Relaxed structures: Ge5Si3

Biaxial strain was applied to Ge5Si3 in the (0001) plane. Positive strain is tensile. The atoms and the rest of the lattice relaxed, so that the only stress is the imposed one.

Ge5Si3 (P3m1), +0.5% biaxial strain in the (0001) plane, relaxed in PBE:
{"group": "P3m1", "cell": {"a": 3.998, "c": 13.033}, "sites": [["Ge", "1a", 0, 0, 0.0935], ["Ge", "1a", 0, 0, 0.4081], ["Ge", "1b", "1/3", "2/3", 0.3418], ["Ge", "1c", "2/3", "1/3", 0.6541], ["Ge", "1c", "2/3", "1/3", 0.8469], ["Si", "1a", 0, 0, 0.5935], ["Si", "1a", 0, 0, 0.9075], ["Si", "1b", "1/3", "2/3", 0.1546]]}

Ge5Si3 (P3m1), +1% biaxial strain in the (0001) plane, relaxed in PBE:
{"group": "P3m1", "cell": {"a": 4.018, "c": 13.014}, "sites": [["Ge", "1a", 0, 0, 0.0937], ["Ge", "1a", 0, 0, 0.4079], ["Ge", "1b", "1/3", "2/3", 0.342], ["Ge", "1c", "2/3", "1/3", 0.6539], ["Ge", "1c", "2/3", "1/3", 0.8471], ["Si", "1a", 0, 0, 0.5936], ["Si", "1a", 0, 0, 0.9074], ["Si", "1b", "1/3", "2/3", 0.1544]]}

Ge5Si3 (P3m1), +1.5% biaxial strain in the (0001) plane, relaxed in PBE:
{"group": "P3m1", "cell": {"a": 4.037, "c": 12.997}, "sites": [["Ge", "1a", 0, 0, 0.0938], ["Ge", "1a", 0, 0, 0.4077], ["Ge", "1b", "1/3", "2/3", 0.3422], ["Ge", "1c", "2/3", "1/3", 0.6537], ["Ge", "1c", "2/3", "1/3", 0.8473], ["Si", "1a", 0, 0, 0.5937], ["Si", "1a", 0, 0, 0.9072], ["Si", "1b", "1/3", "2/3", 0.1543]]}

Ge5Si3 (P3m1), +1.5% biaxial strain in the (0001) plane, other dimensions held, relaxed in PBE:
{"group": "P3m1", "cell": {"a": 4.037, "c": 13.051}, "sites": [["Ge", "1a", 0, 0, 0.0937], ["Ge", "1a", 0, 0, 0.4078], ["Ge", "1b", "1/3", "2/3", 0.3421], ["Ge", "1c", "2/3", "1/3", 0.6538], ["Ge", "1c", "2/3", "1/3", 0.8471], ["Si", "1a", 0, 0, 0.5936], ["Si", "1a", 0, 0, 0.9074], ["Si", "1b", "1/3", "2/3", 0.1544]]}
